Triclinic Rb2PbHfSe4 from first principles

This crystal was modelled from K2PbHfSe4 (P2/m) by replacing K by Rb, then rearranging the Hf and Pb atoms into a pattern of space group P-1.

How was it computed?
VASP relaxed the cell in r2SCAN, with PBE PAW potentials (Se, Rb_sv, Hf_pv, Pb_d), a 450 eV cutoff, Gaussian smearing of 0.02 eV. That geometry also served for G0W0@r2SCAN (VASP).

Computing times, on virtual CPUs of a shared AMD EPYC server
Method | k-points | One run
r2SCAN (VASP) | 3×3×2 | 5.4 min on 8 CPUs
B3PW91 (VASP) | 2×2×1 | 4 min on 16 CPUs
HSE06 (VASP) | 2×2×1 | 5.4 min on 16 CPUs
G0W0@r2SCAN (VASP) | 2×2×2 | 43 min on 16 CPUs
evGW0@r2SCAN (VASP) | 2×1×1 | 11 min on 16 CPUs
One run is the wall time to compute the 24-atom cell from scratch, at fixed geometry with those k-points, plus any analysis of its bands, orbitals and charges, which differs between methods.

The G0W0@r2SCAN gap is rough, as its basis and k-mesh aren't fully converged. Spin-orbit coupling is left out of the properties listed below, though the crystal holds Pb.

Where are the atoms?
data_Rb2PbHfSe4
_symmetry_space_group_name_H-M 'P-1'
_symmetry_Int_Tables_number 2
_cell_length_a 8.622
_cell_length_b 9.28
_cell_length_c 10.976
_cell_angle_alpha 68.83
_cell_angle_beta 79.08
_cell_angle_gamma 62.82
loop_
_atom_site_label
_atom_site_fract_x
_atom_site_fract_y
_atom_site_fract_z
Rb1 0.3249 0.0101 0.1422
Rb2 0 0 0.5
Rb3 0.5 0 0.5
Rb4 0.1722 0.0086 0.8085
Se1 0.0551 0.7093 0.0293
Se2 0.6215 0.3158 0.3316
Se3 0.3435 0.3005 0.6486
Se4 0.18 0.2991 0.3046
Se5 0.49 0.3135 0.0027
Se6 0.2223 0.689 0.3386
Hf1 0.3318 0.5014 0.167
Pb1 0 0.5 0.5
Pb2 0.1654 0.4959 0.837
Hf2 0.5 0.5 0.5

What does the calculation predict?
Property | r2SCAN | G0W0@r2SCAN
Band gap (eV) | 1.88 | 2.58
Formation energy (eV/atom) | −1.352 | n/a
Volume per atom (Å³) | 30.34 | n/a
Harmonic-mean electron mass (m_e) | 1.300 | n/a

In r2SCAN the gap is indirect; the valence edge is mainly Se p; the conduction edge is mainly Hf d. The self-consistent evGW0@r2SCAN in the program VASP gives a band gap of 2.74 eV.

What is known of its stability?
At 0 K, the machine-learned potential PET-MAD-S 1.6 finds no imaginary vibration in a supercell of 48 atoms.